Relaxed structures: TiMoN2

A uniaxial stress strained TiMoN2 along [11-20]. Positive strain is tensile. The atoms and the rest of the lattice relaxed, so that the only stress is the imposed one.

TiMoN2 (P-6), relaxed in r2SCAN (VASP):
{"group": "P-6", "cell": {"a": 5.078, "c": 5.664}, "sites": [["Mo", "1d", "1/3", "2/3", 0.5], ["Mo", "1e", "2/3", "1/3", 0], ["Mo", "1f", "2/3", "1/3", 0.5], ["N", "6l", 0.0004, 0.6161, 0.2519], ["Ti", "1c", "1/3", "2/3", 0], ["Ti", "2g", 0, 0, 0.2475]]}

TiMoN2 (P-6), -1% uniaxial strain along [11-20], relaxed in r2SCAN (VASP):
{"group": "Pm", "cell": {"a": 5.029, "b": 5.672, "c": 5.081, "beta": 119.66}, "sites": [["Mo", "1a", 0.3339, 0, 0.6675], ["Mo", "1b", 0.3334, 0.5, 0.6669], ["Mo", "1b", 0.6664, 0.5, 0.3327], ["N", "2c", 0.0004, 0.2519, 0.3844], ["N", "2c", 0.3848, 0.2518, 0.0005], ["N", "2c", 0.6163, 0.2521, 0.6152], ["Ti", "1a", 0.6663, 0, 0.3329], ["Ti", "2c", 0.9985, 0.2474, 0]]}

TiMoN2 (P-6), -1% uniaxial strain along [11-20], relaxed in PBE (Quantum ESPRESSO):
{"group": "Pm", "cell": {"a": 5.038, "b": 5.677, "c": 5.093, "beta": 119.65}, "sites": [["Mo", "1a", 0.334, 0, 0.6676], ["Mo", "1b", 0.3334, 0.5, 0.667], ["Mo", "1b", 0.6663, 0.5, 0.3326], ["N", "2c", 0.0007, 0.2517, 0.385], ["N", "2c", 0.3851, 0.2517, 0.0002], ["N", "2c", 0.6157, 0.2519, 0.6148], ["Ti", "1a", 0.6663, 0, 0.3328], ["Ti", "2c", 0.9985, 0.2483, 0]]}

TiMoN2 (P-6), +1% uniaxial strain along [11-20], relaxed in r2SCAN (VASP):
{"group": "Pm", "cell": {"a": 5.074, "b": 5.655, "c": 5.075, "beta": 119.27}, "sites": [["Mo", "1a", 0.6668, 0, 0.3325], ["Mo", "1b", 0.3329, 0.5, 0.667], ["Mo", "1b", 0.6669, 0.5, 0.3332], ["N", "2c", 0.3835, 0.2521, 0.3838], ["N", "2c", 0.6156, 0.2519, 0.9988], ["N", "2c", 0.9996, 0.2517, 0.616], ["Ti", "1a", 0.3331, 0, 0.667], ["Ti", "2c", 0.0016, 0.2476, 0.0016]]}

TiMoN2 (P-6), +1% uniaxial strain along [11-20], relaxed in PBE (Quantum ESPRESSO):
{"group": "Pm", "cell": {"a": 5.086, "b": 5.66, "c": 5.086, "beta": 119.3}, "sites": [["Mo", "1a", 0.6669, 0, 0.3326], ["Mo", "1b", 0.3329, 0.5, 0.6671], ["Mo", "1b", 0.667, 0.5, 0.3332], ["N", "2c", 0.384, 0.2519, 0.384], ["N", "2c", 0.6153, 0.2518, 0.9992], ["N", "2c", 0.9993, 0.2516, 0.6154], ["Ti", "1a", 0.3331, 0, 0.667], ["Ti", "2c", 0.0015, 0.2485, 0.0014]]}

TiMoN2 (P-6), +2% uniaxial strain along [11-20], relaxed in r2SCAN (VASP):
{"group": "Pm", "cell": {"a": 5.072, "b": 5.647, "c": 5.073, "beta": 118.58}, "sites": [["Mo", "1a", 0.6669, 0, 0.3318], ["Mo", "1b", 0.3324, 0.5, 0.6673], ["Mo", "1b", 0.6671, 0.5, 0.333], ["N", "2c", 0.3831, 0.2522, 0.3833], ["N", "2c", 0.6155, 0.252, 0.998], ["N", "2c", 0.9988, 0.2516, 0.6159], ["Ti", "1a", 0.3328, 0, 0.6672], ["Ti", "2c", 0.003, 0.2478, 0.003]]}

TiMoN2 (P-6), +2% uniaxial strain along [11-20], relaxed in PBE (Quantum ESPRESSO):
{"group": "Pm", "cell": {"a": 5.084, "b": 5.652, "c": 5.084, "beta": 118.61}, "sites": [["Mo", "1a", 0.667, 0, 0.3319], ["Mo", "1b", 0.3325, 0.5, 0.6674], ["Mo", "1b", 0.6672, 0.5, 0.3331], ["N", "2c", 0.3836, 0.252, 0.3835], ["N", "2c", 0.6152, 0.2518, 0.9984], ["N", "2c", 0.9986, 0.2515, 0.6154], ["Ti", "1a", 0.3328, 0, 0.6672], ["Ti", "2c", 0.0029, 0.2486, 0.0028]]}

TiMoN2 (P-6), +2% uniaxial strain along [11-20], other dimensions held, relaxed in r2SCAN (VASP):
{"group": "Pm", "cell": {"a": 5.105, "b": 5.662, "c": 5.105, "beta": 119.01}, "sites": [["Mo", "1a", 0.6668, 0, 0.3322], ["Mo", "1b", 0.3327, 0.5, 0.6671], ["Mo", "1b", 0.6669, 0.5, 0.3331], ["N", "2c", 0.3829, 0.2523, 0.383], ["N", "2c", 0.6162, 0.2521, 0.9987], ["N", "2c", 0.9992, 0.2518, 0.6165], ["Ti", "1a", 0.3329, 0, 0.667], ["Ti", "2c", 0.0021, 0.2478, 0.0021]]}

TiMoN2 (P-6), +2% uniaxial strain along [11-20], other dimensions held, relaxed in PBE (Quantum ESPRESSO):
{"group": "Pm", "cell": {"a": 5.115, "b": 5.669, "c": 5.115, "beta": 119.01}, "sites": [["Mo", "1a", 0.6669, 0, 0.3323], ["Mo", "1b", 0.3327, 0.5, 0.6671], ["Mo", "1b", 0.667, 0.5, 0.3332], ["N", "2c", 0.3835, 0.2522, 0.3832], ["N", "2c", 0.6159, 0.252, 0.9991], ["N", "2c", 0.9989, 0.2518, 0.6159], ["Ti", "1a", 0.3329, 0, 0.667], ["Ti", "2c", 0.002, 0.2486, 0.002]]}
